Hf2Ta3Bi4 (Cm)

This crystal was built from V5Sb4 (I4/m) by replacing V by Hf, then replacing 60% of the Hf by Ta in an ordered pattern, then replacing Sb by Bi.

Method
We optimised the atoms and lattice with plane-wave r2SCAN in VASP, keeping the symmetry. For comparison we relaxed it with PBEsol (VASP) and the machine-learned potential PET-MAD-S 1.6.

Computing times, on virtual CPUs of a shared Intel Xeon server
Method | k-points | One run
r2SCAN (VASP) | 9×9×9 | not given
r2SCAN (GPAW) | 9×9×9 | 42 min on 8 CPUs
PBEsol (VASP) | 9×9×9 | not given
r2SCAN-L (VASP) | 9×9×9 | not given
MS2 (VASP) | 9×9×9 | not given
PET-MAD-S 1.6 | n/a | under 1 s on 1 CPU
One run is the wall time to compute the 9-atom cell from scratch, at fixed geometry with those k-points, plus any analysis of its bands, orbitals and charges, which differs between methods.

The density of states is a broadened average over interpolated bands, and can be 20% or more from the value at the Fermi level itself.

Structure
The crystal is monoclinic (Cm). Its primitive cell in fractional coordinates:
a, b, c = 3.714, 7.837, 7.717 Å; α, β, γ = 91.48°, 103.93°, 76.29°
Hf 0.0028 0.9954 0.0009
Hf 0.307 0.3202 0.9343
Ta 0.6399 0.0431 0.3228
Ta 0.3586 0.9543 0.6714
Ta 0.6872 0.6928 0.0673
Bi 0.6978 0.2478 0.6435
Bi 0.3064 0.744 0.3568
Bi 0.9524 0.3352 0.24
Bi 0.0479 0.6673 0.7631

Properties
Property | r2SCAN | PBEsol | PET-MAD-S 1.6
Formation energy (eV/atom) | 0.066 | 0.042 | 0.061
Volume per atom (Å³) | 23.52 | 22.80 | 23.83
Bulk modulus (GPa) | n/a | n/a | 73
Density of states at E_F (states/eV per atom) | 0.57 | 0.61 | n/a

It has no band gap in r2SCAN, and the states at the Fermi level are mainly Ta d and Hf d.

Stability
At 0 K, PET-MAD-S 1.6 finds no imaginary vibration in a supercell of 18 atoms. In r2SCAN it is unstable against its elements.